Hexagonal ScRu3B2 from first principles

This crystal was derived from LuRu3B2 (P6/mmm) by replacing Lu by Sc.

The geometry is from r2SCAN (our DFT code, 500 eV cutoff) under symmetry constraints. Values from the hybrid HSE06 (our DFT code) follow a separate relaxation.

Computing times, on virtual CPUs of a shared AMD EPYC server
Method | k-points | One run
r2SCAN (our DFT code) | 8×8×13 | 26 s on 1 CPU
r2SCAN+SOC (our DFT code) | 8×8×13 | 52 s on 1 CPU
HSE06 (our DFT code) | 7×7×11 | 29 s on 4 CPUs
PBEsol+DMFT (w2dynamics) | 20×12×12 | not given
One run is the wall time to compute the 6-atom cell from scratch, at fixed geometry with those k-points, plus any analysis of its bands, orbitals and charges, which differs between methods. DMFT's k-points and times are for primitive cells, which can have fewer atoms, and one run covers its bands and all the iterations of its loop.

The plasma energy is the unscreened one, from the bands' slopes on the Fermi surface, which was sampled on a fine grid of its own, and not on the k-mesh. It is not the plasmon's energy, which is shifted by transitions between bands. Among metals that have been measured, Drude fits to optical data mostly come within 10% of such values for simple and noble metals. They are up to about 40% lower for transition metals and their compounds, and lower still for strongly correlated ones. The mean over directions is a root mean square. The product ρλ of resistivity and mean free path follows from the Fermi surface alone, which was sampled on a fine grid of its own, and not on the k-mesh. It assumes one mean free path λ for all electrons, and gives neither ρ nor λ by itself. The smaller it is, the less resistivity a thin film's or wire's surfaces add. As a guide to real films it is rough: among metals that have been measured, fits to resistivity against thickness match it for some, and are larger for most, at times tenfold. The mean over directions is a harmonic one, and can be far from the value in any one direction: here the values in the basal plane and along c differ by a factor of up to 1.6. HSE06 tends to make a metal's bands too wide and its moments too large, so a GGA is often nearer to measurement.

Hexagonal, P6/mmm (No. 191), with a = 5.409 Å, c = 2.972 Å
B 2c (1/3, 2/3, 0)
Ru 3g (0, 1/2, 1/2)
Sc 1a (0, 0, 0)

Property | Method and value
Formation energy (eV/atom) | r2SCAN gives −0.486, HSE06 gives −0.565
Volume per atom (Å³) | r2SCAN gives 12.55, HSE06 gives 12.38
Drude plasma energy (mean over directions), in eV | r2SCAN gives 4.56
Resistivity times mean free path, ρλ (mean over directions), in 10⁻¹⁶ Ω m² | r2SCAN gives 11.1

It has no band gap in r2SCAN, and the states at the Fermi level are mainly Ru d. It has none in HSE06 either. Dynamical mean-field theory (PBEsol+DMFT in w2dynamics; U = 4.7 eV and J = 0.62 eV on Ru d) describes the paramagnet at 600 K. Such results depend on U and J. The paramagnet is a Fermi liquid. It has a mass enhancement of 1.2 and no large unscreened d moment.

At 0 K, PBEsol in our DFT code finds it unstable, with imaginary vibration at the zone centre (down to 50i cm⁻¹), though GAM in the program VASP finds no imaginary vibration at the zone centre.